Ga7P2As2Sb3 (R3m)

This crystal was built from In7P2As2Sb3 (R3m; itself made from InAs by substitution) by replacing In by Ga.

r2SCAN: meta-GGA DFT (VASP), gave the structure
PBEsol: plane-wave DFT (VASP), relaxed for itself
MACE-MPA-0: machine-learned potential, relaxed for itself

Computing times, on virtual CPUs of a shared Intel Xeon server
Method | k-points | One run
r2SCAN (VASP) | 7×7×7 | 3.6 min on 12 CPUs
PBEsol (VASP) | 7×7×7 | 2.9 min on 8 CPUs
TASK (VASP) | 7×7×7 | 15 min on 6 CPUs
MACE-MPA-0 | n/a | under 1 s on 1 CPU
One run is the wall time to compute the 14-atom cell from scratch, at fixed geometry with those k-points, plus any analysis of its bands, orbitals and charges, which differs between methods.

The formation energy's elemental references include orthorhombic P.

The crystal is trigonal, R3m (No. 160, hexagonal axes), with a = 4.109 Å, c = 70.543 Å. Its sites are P 3a (0, 0, 0.8556), 3a (0, 0, 0.2839); As 3a (0, 0, 0.4317), 3a (0, 0, 0.1442); Ga 3a (0, 0, 0.6789), 3a (0, 0, 0.3971), 3a (0, 0, 0.1094), 3a (0, 0, 0.8220), 3a (0, 0, 0.5322), 3a (0, 0, 0.2505), 3a (0, 0, 0.9604); Sb 3a (0, 0, 0.9981), 3a (0, 0, 0.7162), 3a (0, 0, 0.5697).

At 0 K, MACE-MPA-0 finds no imaginary vibration in a supercell of 56 atoms.

Property | r2SCAN | PBEsol | MACE-MPA-0
Formation energy (eV/atom) | −0.311 | −0.197 | −0.239
Volume per atom (Å³) | 24.56 | 24.37 | 25.39
Bulk modulus (GPa) | n/a | n/a | 55

It has no band gap in r2SCAN.